Relaxed structures: CaPd2

In CaPd2, every Pd atom was replaced by Ni or Pt. Each began in the structure of CaPd2, and the atoms and the lattice relaxed within its symmetry.

CaPd2 (Fd-3m), relaxed in revPBE (GPAW):
{"group": "Fd-3m", "origin": 2, "cell": {"a": 7.811}, "sites": [["Ca", "8b", 0.125, 0.125, 0.625], ["Pd", "16c", 0, 0, 0]]}

CaNi2 (Fd-3m), relaxed in revPBE (GPAW):
{"group": "Fd-3m", "origin": 2, "cell": {"a": 7.27}, "sites": [["Ca", "8b", 0.125, 0.125, 0.625], ["Ni", "16c", 0, 0, 0]]}

CaPt2 (Fd-3m), relaxed in revPBE (GPAW):
{"group": "Fd-3m", "origin": 2, "cell": {"a": 7.763}, "sites": [["Ca", "8b", 0.125, 0.125, 0.625], ["Pt", "16c", 0, 0, 0]]}

CaNi2 (Fd-3m), held on the lattice of CaPd2, spin-polarized, relaxed in PBEsol (our DFT code):
{"group": "Fd-3m", "origin": 2, "cell": {"a": 7.607}, "sites": [["Ca", "8b", 0.125, 0.125, 0.625], ["Ni", "16c", 0, 0, 0]]}

CaNi2 (Fd-3m), held on the lattice of CaPd2, spin-polarized, relaxed in revPBE (GPAW):
{"group": "Fd-3m", "origin": 2, "cell": {"a": 7.811}, "sites": [["Ca", "8b", 0.125, 0.125, 0.625], ["Ni", "16c", 0, 0, 0]]}
